Ti3VN2 (Imma)

This crystal was derived from Ti2N (P42/mnm) by replacing 25% of the Ti by V in an ordered pattern.

Method
The geometry is from r2SCAN (VASP, 520 eV cutoff) under symmetry constraints. Values from PBEsol (VASP) and the machine-learned potential PET-OMAD-S follow a separate relaxation.

Computing times, on virtual CPUs of a shared AMD EPYC server
Method | k-points | One run
r2SCAN (VASP) | 7×7×7 | not given
r2SCAN (GPAW) | 7×7×7 | 21 min on 8 CPUs
PBEsol (VASP) | 7×7×7 | not given
mBEEF (VASP) | 7×7×7 | not given
PET-OMAD-S | n/a | under 1 s on 1 CPU
PBEsol+DMFT (w2dynamics) | 8×8×8 | not given
One run is the wall time to compute the 12-atom cell from scratch, at fixed geometry with those k-points, plus any analysis of its bands, orbitals and charges, which differs between methods. DMFT's k-points and times are for primitive cells, which can have fewer atoms, and one run covers its bands and all the iterations of its loop.

The density of states is a broadened average over interpolated bands, and can be 20% or more from the value at the Fermi level itself.

Structure
The crystal is orthorhombic (Imma). Its primitive cell in POSCAR format:
Ti3VN2
1.0
4.8807 0.0652 2.988
0.0652 4.8807 2.988
-0.0652 -4.8807 2.988
N Ti V
4 6 2
Direct
0 0 0
0 0.5 0.5
0.4928 0.2572 0.75
0.5072 0.7428 0.25
0.2953 0 0.7047
0.2953 0.5 0.2047
0.7047 0 0.2953
0.7047 0.5 0.7953
0.2046 0.0454 0.25
0.7954 0.9546 0.75
0.2003 0.5497 0.75
0.7997 0.4503 0.25

Stability
At 0 K, PET-OMAD-S finds it unstable, with imaginary vibration at the zone centre (down to 53i cm⁻¹).

Properties
Property | Method and value
Formation energy (eV/atom) | r2SCAN gives −1.365, PBEsol gives −1.381, PET-OMAD-S gives −1.385
Volume per atom (Å³) | r2SCAN gives 11.86, PBEsol gives 11.60, PET-OMAD-S gives 11.59
Density of states within 0.4 eV of E_F (states/eV per atom) | r2SCAN gives 0.56, PBEsol gives 0.59

It has no band gap in r2SCAN, and the states at the Fermi level are mainly Ti d and V d. Dynamical mean-field theory (PBEsol+DMFT in w2dynamics; U = 4.6 eV and J = 0.57 eV on Ti d; U = 5.8 eV and J = 0.64 eV on V d; a static U of 6 eV on N p) describes the paramagnet at 600 K. Such results depend on U and J, and some true Mott insulators stay metals. The paramagnet is a Fermi liquid. It has a mass enhancement of 1.3 and no large unscreened d moment.